Relaxed structures: La3AlC

Shear strain was applied to La3AlC between [110] and [001]. The strain is the decrease of the right angle between them, in hundredths of a radian. Only the atoms relaxed in the strained cells.

La3AlC (Pm-3m), relaxed in r2SCAN+rVV10 (VASP):
{"group": "Pm-3m", "cell": {"a": 5.201}, "sites": [["Al", "1a", 0, 0, 0], ["C", "1b", 0.5, 0.5, 0.5], ["La", "3c", 0, 0.5, 0.5]]}

La3AlC (Pm-3m), relaxed in LDA (CP2K):
{"group": "Pm-3m", "cell": {"a": 5.122}, "sites": [["Al", "1a", 0, 0, 0], ["C", "1b", 0.5, 0.5, 0.5], ["La", "3c", 0, 0.5, 0.5]]}

La3AlC (Pm-3m), +1.2% shear strain between [110] and [001], relaxed in PBEsol (Quantum ESPRESSO):
{"group": "C2/m", "cell": {"a": 7.262, "b": 7.262, "c": 5.135, "beta": 90.69}, "sites": [["Al", "2a", 0, 0, 0], ["C", "2d", 0, 0.5, 0.5], ["La", "2b", 0, 0.5, 0], ["La", "4f", 0.25, 0.25, 0.5]]}

La3AlC (Pm-3m), +1.2% shear strain between [110] and [001], relaxed in r2SCAN+rVV10 (VASP):
{"group": "C2/m", "cell": {"a": 7.355, "b": 7.355, "c": 5.201, "beta": 90.69}, "sites": [["Al", "2a", 0, 0, 0], ["C", "2d", 0, 0.5, 0.5], ["La", "2b", 0, 0.5, 0], ["La", "4f", 0.25, 0.25, 0.5]]}

La3AlC (Pm-3m), +1.2% shear strain between [110] and [001], relaxed in LDA (CP2K):
{"group": "C2/m", "cell": {"a": 7.244, "b": 7.244, "c": 5.123, "beta": 90.69}, "sites": [["Al", "2a", 0, 0, 0], ["C", "2d", 0, 0.5, 0.5], ["La", "2b", 0, 0.5, 0], ["La", "4f", 0.25, 0.25, 0.5]]}

La3AlC (Pm-3m), +2.4% shear strain between [110] and [001], relaxed in PBEsol (Quantum ESPRESSO):
{"group": "C2/m", "cell": {"a": 7.262, "b": 7.262, "c": 5.135, "beta": 91.38}, "sites": [["Al", "2a", 0, 0, 0], ["C", "2d", 0, 0.5, 0.5], ["La", "2b", 0, 0.5, 0], ["La", "4f", 0.25, 0.25, 0.5]]}

La3AlC (Pm-3m), +2.4% shear strain between [110] and [001], relaxed in r2SCAN+rVV10 (VASP):
{"group": "C2/m", "cell": {"a": 7.356, "b": 7.355, "c": 5.201, "beta": 91.38}, "sites": [["Al", "2a", 0, 0, 0], ["C", "2d", 0, 0.5, 0.5], ["La", "2b", 0, 0.5, 0], ["La", "4f", 0.25, 0.25, 0.5]]}

La3AlC (Pm-3m), +2.4% shear strain between [110] and [001], relaxed in LDA (CP2K):
{"group": "C2/m", "cell": {"a": 7.245, "b": 7.244, "c": 5.123, "beta": 91.38}, "sites": [["Al", "2a", 0, 0, 0], ["C", "2d", 0, 0.5, 0.5], ["La", "2b", 0, 0.5, 0], ["La", "4f", 0.25, 0.25, 0.5]]}

La3AlC (Pm-3m), +3.6% shear strain between [110] and [001], relaxed in PBEsol (Quantum ESPRESSO):
{"group": "C2/m", "cell": {"a": 7.263, "b": 7.262, "c": 5.136, "beta": 92.06}, "sites": [["Al", "2a", 0, 0, 0], ["C", "2d", 0, 0.5, 0.5], ["La", "2b", 0, 0.5, 0], ["La", "4f", 0.25, 0.25, 0.5]]}

La3AlC (Pm-3m), +3.6% shear strain between [110] and [001], relaxed in r2SCAN+rVV10 (VASP):
{"group": "C2/m", "cell": {"a": 7.356, "b": 7.355, "c": 5.202, "beta": 92.06}, "sites": [["Al", "2a", 0, 0, 0], ["C", "2d", 0, 0.5, 0.5], ["La", "2b", 0, 0.5, 0], ["La", "4f", 0.25, 0.25, 0.5]]}

La3AlC (Pm-3m), +3.6% shear strain between [110] and [001], relaxed in LDA (CP2K):
{"group": "C2/m", "cell": {"a": 7.245, "b": 7.244, "c": 5.123, "beta": 92.06}, "sites": [["Al", "2a", 0, 0, 0], ["C", "2d", 0, 0.5, 0.5], ["La", "2b", 0, 0.5, 0], ["La", "4f", 0.25, 0.25, 0.5]]}
